Trigonal InTaF6 from first principles

InTaF6 was derived from TlTaF6 (R-3m) by replacing Tl by In.

The geometry is from r2SCAN (our DFT code, 500 eV cutoff) under symmetry constraints. Single-point runs followed with G0W0@HSE06 (VASP). Values from PBEsol (our DFT code) follow a separate relaxation.

Computing times, on virtual CPUs of a shared AMD EPYC server
Method | k-points | One run
r2SCAN (our DFT code) | 5×5×5 | 18 s on 1 CPU
PBEsol (our DFT code) | 5×5×5 | 17 s on 1 CPU
rSCAN (GPAW) | 5×5×5 | not given
TASK (VASP) | 5×5×5 | not given
HSE06 (our DFT code) | 3×3×3 | 27 s on 1 CPU
CAM-B3LYP+SOC (our DFT code) | 3×3×3 | 1.9 min on 2 CPUs
G0W0@HSE06 (VASP) | 2×2×2 | not given
evGW@r2SCAN (VASP) | 2×2×2 | not given
G0W0+BSE (VASP) | 4×4×4 | not given
One run is the wall time to compute the 8-atom cell from scratch, at fixed geometry with those k-points, plus any analysis of its bands, orbitals and charges, which differs between methods. The time of a method with +BSE in its name includes its semilocal bands and screening, but not the run whose gap it borrows.

A machine-learned potential finds that this structure, once disturbed, distorts and gains at least 8 meV per atom. The G0W0@HSE06 gap is rough, as its basis and k-mesh aren't fully converged.

The crystal is trigonal (R-3m). Its primitive cell in POSCAR format:
InTaF6
1.0
3.8516 2.2237 2.6343
-3.8516 2.2237 2.6343
0 -4.4474 2.6343
F Ta In
6 1 1
Direct
0.7576 0.4105 0.7576
0.2424 0.5895 0.2424
0.7576 0.7576 0.4105
0.2424 0.2424 0.5895
0.4105 0.7576 0.7576
0.5895 0.2424 0.2424
0.5 0.5 0.5
0 0 0

At 0 K, r2SCAN finds it unstable, with imaginary vibration at the zone centre (down to 46i cm⁻¹).

Property | Method and value
Band gap (eV) | r2SCAN gives 4.06, G0W0@HSE06 gives 7.72, PBEsol gives 3.95
Formation energy (eV/atom) | r2SCAN gives −3.125, PBEsol gives −2.887
Volume per atom (Å³) | r2SCAN gives 16.92, PBEsol gives 17.05
Bulk modulus (GPa) | PBEsol gives 17

In r2SCAN the gap is indirect; the valence edge is mainly In s; the conduction edge is mainly Ta d. evGW@r2SCAN tends to overestimate gaps. The self-consistent evGW@r2SCAN in the program VASP gives a band gap of 8.64 eV. LDA in the program GPAW disagrees on the volume per atom, giving 14.78 Å³. TASK in the program GPAW has no result, as it didn't converge within the allowed steps. Excitons were added by the Bethe-Salpeter equation (G0W0+BSE, in VASP), on PBEsol bands moved rigidly to the gap of G0W0@HSE06. In tests, such excitons' binding energies lay up to 35% above those of published calculations. The ions are held still. In a polar crystal their screening weakens the real binding, at times severalfold if it is well under 1 eV. The equation's k-mesh and limited bands can put its refractive index 5% off, or 10% near the absorption edge. Too narrow a borrowed gap puts the excitons too low by as much, and an index too high. In G0W0+BSE, the lowest direct exciton's binding energy is 1.18 eV, the lowest bright exciton's energy is 6.63 eV and the mean refractive index at 589 nm is 1.65. The binding energy counts from the smallest direct gap, and that exciton is bright.